Relaxed structures: AuIn

The crystal structure of AuIn was changed from P4/mmm to Cmmm, CuPt type or CsCl type. The composition was held, and the atoms and the lattice relaxed within each structure's symmetry.

AuIn (P4/mmm), started as P4/mmm, relaxed in r2SCAN+rVV10 (VASP):
{"group": "P4/mmm", "cell": {"a": 3.734, "c": 2.902}, "sites": [["Au", "1a", 0, 0, 0], ["In", "1d", 0.5, 0.5, 0.5]]}

AuIn (Fm-3m), unstable to distortion according to a learned potential, relaxed in PBE (VASP):
{"group": "Fm-3m", "cell": {"a": 5.756}, "sites": [["Au", "4b", 0, 0, 0.5], ["In", "4a", 0, 0, 0]]}

AuIn (Fm-3m), unstable to distortion according to a learned potential, relaxed in PBEsol (GPAW):
{"group": "Fm-3m", "cell": {"a": 5.625}, "sites": [["Au", "4b", 0, 0, 0.5], ["In", "4a", 0, 0, 0]]}

AuIn (Fm-3m), unstable to distortion according to a learned potential, relaxed in r2SCAN+rVV10 (VASP):
{"group": "Fm-3m", "cell": {"a": 5.652}, "sites": [["Au", "4b", 0, 0, 0.5], ["In", "4a", 0, 0, 0]]}

AuIn (Pm-3m), unstable to distortion according to a learned potential, relaxed in PBE (VASP):
{"group": "Pm-3m", "cell": {"a": 3.506}, "sites": [["Au", "1b", 0.5, 0.5, 0.5], ["In", "1a", 0, 0, 0]]}

AuIn (Pm-3m), unstable to distortion according to a learned potential, relaxed in r2SCAN+rVV10 (VASP):
{"group": "Pm-3m", "cell": {"a": 3.438}, "sites": [["Au", "1b", 0.5, 0.5, 0.5], ["In", "1a", 0, 0, 0]]}
